Relaxed structures: MoReS4

In MoReS4, every Re atom was replaced by Ta or W. Each began in the structure of MoReS4, and the atoms and the lattice relaxed within its symmetry.

MoTaS4 (P-6m2), held on the lattice of MoReS4, relaxed in PBE+D3(BJ) (VASP):
{"group": "P-6m2", "cell": {"a": 3.143, "c": 11.934}, "sites": [["Mo", "1e", "2/3", "1/3", 0], ["S", "2h", "1/3", "2/3", 0.1309], ["S", "2i", "2/3", "1/3", 0.3643], ["Ta", "1d", "1/3", "2/3", 0.5]]}
